Relaxed structures: Au3In5Sb

Films of Au3In5Sb were cut with (010) or (100) faces. Each has the bulk's composition, and bare surfaces. Indices refer to the conventional cell of the ordered crystal (Imm2). The in-plane lattice was held at the bulk's, and all atoms relaxed.

Au3In5Sb (Imm2), relaxed in PBEsol (VASP):
{"group": "Imm2", "cell": {"a": 4.634, "b": 13.95, "c": 6.599}, "sites": [["Au", "2b", 0, 0.5, 0.0007], ["Au", "4d", 0, 0.1666, 0.9993], ["In", "2a", 0, 0, 0.2502], ["In", "4d", 0, 0.3284, 0.2501], ["In", "4d", 0, 0.3345, 0.75], ["Sb", "2a", 0, 0, 0.7502]]}

The (010) surface of Au3In5Sb (Imm2), 13.9 Å film, relaxed in r2SCAN (VASP):
18
Lattice="4.665 0 0 0 6.6457 0 0 0 24.7618" pbc="T T F"
In 0 5.001 6.237
In 0 1.561 6.395
Au 2.333 3.216 6.613
Sb 2.333 5.01 8.771
Au 0 0.016 8.947
In 2.333 1.619 8.89
In 0 1.723 11.222
Au 2.333 3.389 11.157
In 0 5.049 11.298
In 2.333 1.726 13.464
In 2.333 5.046 13.54
Au 0 0.066 13.605
Au 2.333 3.339 15.815
In 0 4.942 15.872
Sb 0 1.687 15.991
Au 0 6.538 18.149
In 2.333 4.884 18.367
In 2.333 1.678 18.525

The (010) surface of Au3In5Sb (Imm2), 13.9 Å film, relaxed in PBEsol (VASP):
18
Lattice="4.6342 0 0 0 6.5992 0 0 0 24.7618" pbc="T T F"
In 0 4.972 6.308
In 0 1.574 6.446
Au 2.317 3.221 6.636
Sb 2.317 4.964 8.814
In 2.317 1.61 8.898
Au 0 0 8.951
In 0 1.695 11.221
Au 2.317 3.354 11.167
In 0 5.007 11.301
In 2.317 1.707 13.461
In 2.317 4.995 13.541
Au 0 0.055 13.595
Au 2.317 3.3 15.811
Sb 0 1.664 15.948
In 0 4.909 15.863
Au 0 6.52 18.126
In 2.317 4.873 18.316
In 2.317 1.672 18.454

The (100) surface of Au3In5Sb (Imm2), 9.3 Å film, relaxed in r2SCAN (VASP):
36
Lattice="14.0377 0 0 0 6.6457 0 0 0 19.952" pbc="T T F"
In 2.384 1.677 6.242
In 11.654 1.677 6.242
In 7.019 1.572 6.355
In 2.3 5.039 6.405
In 11.738 5.039 6.405
Au 0 3.405 6.549
Sb 7.019 5.061 6.457
Au 4.733 3.324 6.614
Au 9.305 3.324 6.614
Sb 0 1.619 8.725
In 4.676 1.585 8.778
In 9.362 1.585 8.778
In 4.64 5.007 8.81
In 9.398 5.007 8.81
In 0 5.011 8.867
Au 2.335 6.632 8.879
Au 7.019 6.584 8.888
Au 11.702 6.632 8.879
In 2.379 1.684 11.142
In 7.019 1.688 11.085
In 11.658 1.684 11.142
Au 0 3.261 11.064
Au 4.684 3.309 11.073
Au 9.354 3.309 11.073
In 2.343 4.908 11.174
Sb 7.019 4.942 11.227
In 11.695 4.908 11.174
Au 2.286 0.001 13.338
Au 11.752 0.001 13.338
Au 7.019 0.082 13.403
Sb 0 1.738 13.495
In 4.719 1.716 13.547
In 9.319 1.716 13.547
In 0 4.895 13.597
In 4.635 5 13.71
In 9.403 5 13.71

The (100) surface of Au3In5Sb (Imm2), 9.3 Å film, relaxed in PBEsol (VASP):
36
Lattice="13.9489 0 0 0 6.5992 0 0 0 19.952" pbc="T T F"
In 2.359 1.666 6.323
In 11.59 1.666 6.323
In 6.974 1.584 6.377
In 2.288 4.987 6.431
In 11.661 4.987 6.431
Sb 6.974 5.009 6.455
Au 4.697 3.317 6.61
Au 9.252 3.317 6.61
Au 0 3.352 6.56
Sb 0 1.615 8.761
In 4.654 1.588 8.779
In 9.295 1.588 8.779
In 4.603 4.972 8.814
In 9.346 4.972 8.814
In 0 4.956 8.87
Au 6.974 6.531 8.861
Au 2.313 6.593 8.877
Au 11.636 6.593 8.877
In 2.371 1.673 11.138
In 6.974 1.657 11.082
In 11.578 1.673 11.138
Au 0 3.231 11.091
Au 4.661 3.293 11.075
Au 9.288 3.293 11.075
In 2.321 4.888 11.173
Sb 6.974 4.915 11.191
In 11.628 4.888 11.173
Au 2.277 0.017 13.342
Au 11.672 0.017 13.342
Au 6.974 0.052 13.392
Sb 0 1.709 13.497
In 4.687 1.687 13.521
In 9.262 1.687 13.521
In 0 4.883 13.575
In 4.615 4.966 13.629
In 9.333 4.966 13.629
